Relaxed structures: InGa2N2Sb

Superlattices of InGa2N2Sb and InAl2N2Sb were built with (001) interfaces. Each has n planes of Ga and then n of Al, and n was varied. Indices refer to the conventional cell of the ordered crystal (Cm). Each stands free: its atoms and lattice relaxed, so the two kinds of layer share one in-plane lattice. The two pure crystals are given unstrained, in the same structure.

InGa2N2Sb (Imm2), relaxed in PBEsol (VASP):
{"group": "Imm2", "cell": {"a": 3.185, "b": 12.174, "c": 5.262}, "sites": [["Ga", "4d", 0, 0.2893, 0.0464], ["In", "2a", 0, 0, 0.8338], ["N", "4d", 0, 0.1984, 0.7499], ["Sb", "2b", 0, 0.5, 0.8241]]}

InAlGaN2Sb (Cm), 2 + 2 superlattice, unstable to distortion according to a learned potential, relaxed in PBEsol (VASP):
{"group": "Cm", "cell": {"a": 6.112, "b": 12.116, "c": 10.848, "beta": 92.48}, "sites": [["Al", "4b", 0.2107, 0.2871, 0.7395], ["Al", "4b", 0.4609, 0.214, 0.9853], ["Ga", "4b", 0.2149, 0.2118, 0.2355], ["Ga", "4b", 0.4646, 0.2892, 0.4897], ["In", "2a", 0.1259, 0.5, 0.5433], ["In", "2a", 0.1277, 0, 0.0416], ["In", "2a", 0.3759, 0.5, 0.2908], ["In", "2a", 0.3768, 0, 0.7937], ["N", "4b", 0.1878, 0.3009, 0.567], ["N", "4b", 0.1902, 0.2049, 0.0588], ["N", "4b", 0.4376, 0.303, 0.3126], ["N", "4b", 0.4404, 0.2068, 0.8131], ["Sb", "2a", 0.1306, 0.5, 0.0434], ["Sb", "2a", 0.1342, 0, 0.5452], ["Sb", "2a", 0.3811, 0.5, 0.7952], ["Sb", "2a", 0.3837, 0, 0.2938]]}
